Tetragonal Lu2Sc2AsP3 from first principles

This crystal was derived from ScP (Fm-3m) by replacing 50% of the Sc by Lu in an ordered pattern, then replacing 25% of the P by As in an ordered pattern.

VASP relaxed the cell in PBE, with PBE PAW potentials (P, Sc_sv, As, Lu_3), a 450 eV cutoff, Gaussian smearing of 0.1 eV. A copy was also relaxed with the machine-learned potential PET-MAD-S 1.6.

Computing times, on virtual CPUs of a shared server
Method | k-points | One run
PBE (VASP) | 8×8×8 | 4.9 min on 1 CPU
PET-MAD-S 1.6 | n/a | under 1 s on 1 CPU
One run is the wall time to compute the 8-atom cell from scratch, at fixed geometry with those k-points, plus any analysis of its bands, orbitals and charges, which differs between methods.

The density of states is a broadened average over interpolated bands, and can be 20% or more from the value at the Fermi level itself. The formation energy's elemental references include orthorhombic P.

The crystal is tetragonal (I4/mmm). Its primitive cell in extended XYZ format, in Å:
8
Lattice="0 0 -5.4717 0 5.4717 0 5.4837 -2.7359 2.7359" pbc="T T T"
As 2.742 2.736 -2.736
P 2.742 0 0
P 0 2.736 0
P 0 0 -2.736
Lu 0.044 0 0
Lu 5.44 0 0
Sc 2.742 0 -2.736
Sc 2.742 2.736 0

Method | Formation energy (eV/atom) | Volume per atom (Å³) | Bulk modulus (GPa) | Density of states within 0.4 eV of E_F (states/eV per atom)
PBE | −1.500 | 20.52 | n/a | 0.13
PET-MAD-S 1.6 | −1.737 | 20.34 | 94 | n/a

It has no band gap in PBE, and the states at the Fermi level are mainly Sc d, P p and Lu d.

At 0 K, PET-MAD-S 1.6 finds no imaginary vibration in a supercell of 64 atoms.